Relaxed structures: Ti3W3Al2C4

In Ti3W3Al2C4, every Ti atom was replaced by Zr, Hf or Ta. Each began in the structure of Ti3W3Al2C4, and the atoms and the lattice relaxed within its symmetry.

Zr3W3Al2C4 (P-3m1), held on the lattice of Ti3W3Al2C4, relaxed in PBE:
{"group": "P-3m1", "cell": {"a": 3.027, "c": 18.741}, "sites": [["Al", "2c", 0, 0, 0.2539], ["C", "2d", "1/3", "2/3", 0.575], ["C", "2d", "1/3", "2/3", 0.9345], ["W", "1a", 0, 0, 0], ["W", "2d", "1/3", "2/3", 0.3627], ["Zr", "1b", 0, 0, 0.5], ["Zr", "2d", "1/3", "2/3", 0.1359]]}
